Relaxed structures: Ti5Si3

In Ti5Si3, every Ti atom was replaced by Zr, Nb or Hf. Each began in the structure of Ti5Si3, and the atoms and the lattice relaxed within its symmetry.

Zr5Si3 (P63/mcm), relaxed in PBEsol (Quantum ESPRESSO):
{"group": "P6_3/mcm", "cell": {"a": 7.932, "c": 5.511}, "sites": [["Si", "6g", 0, 0.3898, 0.75], ["Zr", "4d", "1/3", "2/3", 0], ["Zr", "6g", 0, 0.2535, 0.25]]}

Hf5Si3 (P63/mcm), held on the lattice of Ti5Si3, relaxed in PBEsol (Quantum ESPRESSO):
{"group": "P6_3/mcm", "cell": {"a": 7.4, "c": 5.07}, "sites": [["Hf", "4d", "1/3", "2/3", 0], ["Hf", "6g", 0, 0.2447, 0.25], ["Si", "6g", 0, 0.3955, 0.75]]}
